Relaxed structures: SrCaTi2O6

In SrCaTi2O6, one Ti atom in 8 was replaced by In or Sb. All runs used one cell of 40 atoms, in which the atoms and the lattice relaxed.

In substituting for Ti in SrCaTi2O6 (I-42m), 1 in 8, spin-polarized, relaxed in PBEsol (VASP):
{"group": "I-4", "cell": {"a": 7.717, "c": 15.773}, "sites": [["Ca", "8g", 0.2451, 0.7534, 0.8729], ["In", "2b", 0, 0, 0.5], ["O", "4e", 0, 0, 0.1232], ["O", "4e", 0, 0, 0.3664], ["O", "4f", 0, 0.5, 0.1266], ["O", "4f", 0, 0.5, 0.6253], ["O", "8g", 0.0434, 0.2511, 0.7493], ["O", "8g", 0.0439, 0.2505, 0.2425], ["O", "8g", 0.0529, 0.7511, 0.9939], ["O", "8g", 0.061, 0.7362, 0.4909], ["Sr", "8g", 0.2482, 0.7486, 0.1251], ["Ti", "2a", 0, 0, 0], ["Ti", "2c", 0, 0.5, 0.25], ["Ti", "2d", 0, 0.5, 0.75], ["Ti", "4e", 0, 0, 0.2491], ["Ti", "4f", 0, 0.5, 0.5007]]}

Sb substituting for Ti in SrCaTi2O6 (I-42m), 1 in 8, spin-polarized, relaxed in PBEsol (VASP):
{"group": "I-4", "cell": {"a": 7.689, "c": 15.709}, "sites": [["Ca", "8g", 0.2424, 0.7555, 0.8714], ["O", "4e", 0, 0, 0.1256], ["O", "4e", 0, 0, 0.3753], ["O", "4f", 0, 0.5, 0.1246], ["O", "4f", 0, 0.5, 0.6244], ["O", "8g", 0.0423, 0.2497, 0.7458], ["O", "8g", 0.0428, 0.2497, 0.2457], ["O", "8g", 0.048, 0.7492, 0.996], ["O", "8g", 0.0592, 0.75, 0.4947], ["Sb", "2b", 0, 0, 0.5], ["Sr", "8g", 0.2453, 0.7522, 0.1279], ["Ti", "2a", 0, 0, 0], ["Ti", "2c", 0, 0.5, 0.25], ["Ti", "2d", 0, 0.5, 0.75], ["Ti", "4e", 0, 0, 0.2482], ["Ti", "4f", 0, 0.5, 0.5002]]}
